Relaxed structures: SbI3Cl8

In SbI3Cl8, one Cl atom in 24 (site 2 of 4) was replaced by O, Se or Te. All runs used one cell of 36 atoms, in which the atoms and the lattice relaxed.

SbI3Cl8 (P-1), relaxed in r2SCAN+D3(BJ):
{"group": "P-1", "cell": {"a": 7.077, "b": 7.089, "c": 7.724, "alpha": 89.1, "beta": 83.18, "gamma": 81.65}, "sites": [["Cl", "2i", 0.113, 0.4675, 0.201], ["Cl", "2i", 0.1693, 0.7782, 0.5141], ["Cl", "2i", 0.2773, 0.2925, 0.5676], ["Cl", "2i", 0.4998, 0.7557, 0.0823], ["I", "1a", 0, 0, 0], ["I", "2i", 0.3413, 0.7655, 0.8288], ["Sb", "1g", 0, 0.5, 0.5]]}

O substituting for Cl (site 2 of 4) in SbI3Cl8 (P-1), 1 in 24, spin-polarized, relaxed in r2SCAN+D3(BJ):
36
Lattice="6.9414 -7.6904 0.827 -8.076 -0.049 6.9404 -6.0446 -7.6935 -6.0808" pbc="T T T"
I -5.991 -7.736 -6.061
Sb -2.539 -11.517 -5.637
I -4.627 -6.419 -3.828
Cl -1.362 -11.998 -3.624
O -1.37 -7.196 -2.714
Cl -8.229 -7.098 -2.727
Cl -4.777 -8.397 -2.506
I -1.394 -8.657 -1.614
I -8.366 -9.052 -1.407
Cl -1.463 -3.77 -0.77
Cl -4.834 -11.053 -0.685
Cl 2.152 -11.045 -0.736
Cl -3.758 -6.161 -0.092
Cl 3.382 -6.125 -0.059
Cl -1.494 -11.432 0.025
Cl -8.472 -11.458 0.104
Sb -3.603 -3.866 0.436
Cl -3.751 -13.898 0.689
I -0.143 -7.594 0.688
I -7.125 -7.734 0.852
Cl -3.463 -1.572 0.947
Sb -3.548 -11.614 1.245
Cl -5.743 -3.987 1.647
Cl 1.359 -3.93 1.63
Cl -10.471 -9.264 1.806
Cl -3.479 -9.319 1.823
Cl -9.344 -4.482 2.418
Cl -2.415 -4.39 2.429
Cl -5.705 -11.778 2.501
I -5.892 -6.401 3.132
I 1.225 -6.362 3.093
Cl -2.332 -7.098 4.241
Cl 1.07 -8.369 4.328
Cl -5.974 -8.391 4.419
Cl -5.746 -3.373 5.377
I -2.442 -9.057 5.556

O substituting for Cl (site 2 of 4) in SbI3Cl8 (P-1), 1 in 24, spin-polarized, relaxed in PBE+D3(BJ):
36
Lattice="7.0015 -7.7443 0.7516 -8.1307 0.0422 7.0306 -5.9495 -7.6762 -6.1025" pbc="T T T"
I -5.878 -7.741 -6.071
Sb -2.412 -11.531 -5.695
I -4.508 -6.43 -3.831
Cl -1.193 -11.976 -3.675
O -1.315 -7.132 -2.801
Cl -8.144 -7.034 -2.738
Cl -4.651 -8.427 -2.493
I -1.305 -8.61 -1.694
I -8.291 -9.004 -1.404
Cl 2.181 -11.113 -0.805
Cl -1.441 -3.747 -0.806
Cl -4.825 -11.056 -0.692
Cl -1.422 -11.363 -0.053
Cl 3.433 -6.183 -0.071
Cl -3.732 -6.164 -0.046
Cl -8.392 -11.382 0.085
Sb -3.591 -3.842 0.45
Cl -3.642 -13.886 0.677
I -0.111 -7.565 0.655
I -7.076 -7.683 0.869
Cl -3.471 -1.522 0.937
Sb -3.462 -11.578 1.22
Cl 1.382 -3.958 1.642
Cl -5.74 -3.963 1.71
Cl -3.439 -9.266 1.804
Cl -10.409 -9.16 1.806
Cl -2.355 -4.327 2.449
Cl -5.626 -11.775 2.542
Cl -9.274 -4.367 2.472
I 1.265 -6.362 3.081
I -5.877 -6.349 3.167
Cl 1.106 -8.391 4.322
Cl -2.312 -7.038 4.251
Cl -5.965 -8.359 4.465
Cl -5.818 -3.352 5.425
I -2.426 -9.019 5.572

Se substituting for Cl (site 2 of 4) in SbI3Cl8 (P-1), 1 in 24, spin-polarized, relaxed in r2SCAN+D3(BJ):
36
Lattice="7.0178 -7.7005 0.8852 -8.1452 -0.0852 6.9315 -6.1974 -7.7446 -6.1519" pbc="T T T"
I 0.811 -15.427 -5.251
I -4.924 -6.383 -3.865
Cl -1.526 -12.147 -3.675
Se -1.342 -6.869 -3.043
Cl -8.493 -7.174 -2.707
Cl -5.049 -8.36 -2.557
I -1.399 -8.813 -1.562
I -8.582 -9.128 -1.38
Cl -4.91 -11.228 -0.755
Cl 2.275 -11.028 -0.719
Cl -1.433 -3.726 -0.719
Cl -3.732 -6.158 -0.169
Cl 3.395 -6.174 -0.08
Cl -1.59 -11.664 0.106
Cl -8.672 -11.563 0.072
Sb -3.61 -3.871 0.417
Sb 3.503 -3.886 0.467
I -7.216 -7.818 0.819
I -0.095 -7.711 0.784
Cl -3.881 -14.008 0.875
Cl -3.489 -1.59 0.979
Sb -3.684 -11.685 1.228
Cl -5.78 -4.044 1.563
Cl 1.35 -4.025 1.642
Cl -3.576 -9.367 1.684
Cl -10.716 -9.424 1.79
Cl -9.568 -4.361 2.444
Cl -2.477 -4.432 2.432
Cl -5.849 -11.766 2.476
I -5.82 -6.471 3.035
I 1.238 -6.455 3.122
Cl -2.332 -7.172 4.237
Cl -5.896 -8.43 4.358
Cl 1.114 -8.416 4.438
Cl -5.8 -3.448 5.38
I -2.438 -9.091 5.608

Se substituting for Cl (site 2 of 4) in SbI3Cl8 (P-1), 1 in 24, spin-polarized, relaxed in PBE+D3(BJ):
36
Lattice="7.0392 -7.7233 0.8199 -8.1744 -0.0188 7.0354 -6.0733 -7.6886 -6.1457" pbc="T T T"
I -6.054 -7.699 -6.119
Sb -2.528 -11.569 -5.691
I -4.793 -6.347 -3.831
Cl -1.309 -12.149 -3.694
Se -1.346 -6.782 -3.189
Cl -8.395 -7.08 -2.677
Cl -4.942 -8.343 -2.516
I -1.331 -8.735 -1.654
I -8.48 -9.053 -1.336
Cl -4.899 -11.181 -0.732
Cl 2.251 -11.048 -0.736
Cl -1.414 -3.718 -0.743
Cl -3.726 -6.155 -0.097
Cl 3.396 -6.182 -0.126
Cl -1.509 -11.59 0.043
Cl -8.526 -11.45 0.101
Sb -3.594 -3.844 0.461
I -0.085 -7.613 0.718
Cl -3.8 -13.974 0.874
I -7.141 -7.74 0.872
Cl -3.463 -1.537 0.991
Sb -3.59 -11.633 1.217
Cl -3.496 -9.304 1.707
Cl -5.764 -3.999 1.678
Cl 1.371 -4.006 1.688
Cl -10.513 -9.284 1.967
Cl -2.403 -4.379 2.474
Cl -9.438 -4.297 2.505
Cl -5.745 -11.727 2.568
I -5.802 -6.395 3.131
I 1.246 -6.422 3.085
Cl -2.314 -7.119 4.279
Cl -5.874 -8.395 4.435
Cl 1.111 -8.419 4.389
Cl -5.843 -3.332 5.482
I -2.428 -9.059 5.658
